Pt2RhCoAl4 (Cmmm)

This crystal was derived from Ir3CoAl4 (Cmmm; itself made from IrAl by substitution) by replacing 66.7% of the Ir by Pt in an ordered pattern, then replacing Ir by Rh.

Our DFT code relaxed the cell in r2SCAN, with our DFT code's soft PAW datasets, plane waves to 500 eV, Gaussian smearing of 0.1 eV. That geometry also served for the hybrid HSE06 (our DFT code). A copy was also relaxed with PBEsol (our DFT code) and the machine-learned potential SevenNet-l3i5.

Computing times, on virtual CPUs of a shared AMD EPYC server
Method | k-points | One run
r2SCAN (our DFT code) | 7×7×9 | 61 s on 1 CPU
r2SCAN (VASP) | 7×7×9 | not given
PBEsol (our DFT code) | 7×7×9 | 37 s on 1 CPU
r2SCAN (our DFT code, second run) | 7×7×9 | 44 s on 1 CPU
HSE06 (our DFT code) | 6×6×7 | 82 s on 4 CPUs
SevenNet-l3i5 | n/a | under 1 s on 1 CPU
PBEsol+DMFT (w2dynamics) | 8×8×8 | not given
One run is the wall time to compute the 8-atom cell from scratch, at fixed geometry with those k-points, plus any analysis of its bands, orbitals and charges, which differs between methods. DMFT's k-points and times are for primitive cells, which can have fewer atoms, and one run covers its bands and all the iterations of its loop.

The properties listed below are for a state with no moment on Co. HSE06 tends to make a metal's bands too wide and its moments too large, so a GGA is often nearer to measurement. The density of states is a broadened average over interpolated bands, and can be 20% or more from the value at the Fermi level itself.

The crystal is orthorhombic (Cmmm). Its primitive cell in extended XYZ format, in Å:
8
Lattice="3.3465 -4.0071 0 3.3465 4.0071 0 0 0 3.9911" pbc="T T T"
Al 1.673 -2.004 0
Al 1.673 2.004 0
Al 4.996 0 1.996
Al 1.697 0 1.996
Co 3.346 0 0
Pt 3.346 -1.955 1.996
Pt 3.346 1.955 1.996
Rh 0 0 0

Property | r2SCAN | HSE06 | PBEsol | SevenNet-l3i5
Formation energy (eV/atom) | −0.918 | n/a | −0.895 | −0.925
Volume per atom (Å³) | 13.38 | n/a | 13.31 | 13.72
Bulk modulus (GPa) | n/a | n/a | 203 | 177
Density of states at E_F (states/eV per atom) | 0.29 | 0.20 | 0.32 | n/a
Shear modulus (GPa) | n/a | n/a | 94 | 48
Debye temperature from elasticity (K) | n/a | n/a | 425 | 309
Highest phonon at Γ (cm⁻¹) | n/a | n/a | 348 | 319

It has no band gap in r2SCAN. It has none in HSE06 either. Dynamical mean-field theory (PBEsol+DMFT in w2dynamics; U = 7.3 eV and J = 0.88 eV on Co d; U = 4.5 eV and J = 0.67 eV on Rh d) describes the paramagnet at 600 K. Such results depend on U and J. The paramagnet is a Fermi liquid. It has a mass enhancement of 1.2 and no large unscreened d moment.

At 0 K, PBEsol finds no imaginary vibration at the zone centre.